Crystal record: NiVN2Br2 (P-6m2)

NiVN2Br2 was derived from FeVN2Br2 (P-6m2; itself made from MoS2 by substitution) by replacing Fe by Ni.

The geometry is from rev-vdW-DF2 (VASP, 520 eV cutoff) under symmetry constraints.

Computing times, on virtual CPUs of a shared server
Method | k-points | One run
rev-vdW-DF2 (VASP) | 12×12×3 | 3.2 min on 4 CPUs
One run is the wall time to compute the 6-atom cell from scratch, at fixed geometry with those k-points, plus any analysis of its bands, orbitals and charges, which differs between methods.

A machine-learned potential finds that this structure, once disturbed, distorts and gains at least 181 meV per atom. The density of states is a broadened average over interpolated bands, and can be 20% or more from the value at the Fermi level itself. The formation energy's elemental references include the Br2 molecule. The spins were started parallel, and another order may lie lower.

The crystal is hexagonal, P-6m2 (No. 187), with a = 3.252 Å, c = 10.704 Å. Its sites are N 2i (2/3, 1/3, 0.4310); V 1d (1/3, 2/3, 1/2); Ni 1e (2/3, 1/3, 0); Br 2h (1/3, 2/3, 0.1556).

Formation energy (eV/atom): rev-vdW-DF2 gives −0.176
Spin moment per atom (μB): rev-vdW-DF2 gives 0.38
Volume per atom (Å³): rev-vdW-DF2 gives 16.34
Density of states at E_F (states/eV per atom): rev-vdW-DF2 gives 0.85

It has no band gap in rev-vdW-DF2, and the states at the Fermi level are mainly Ni d and V d.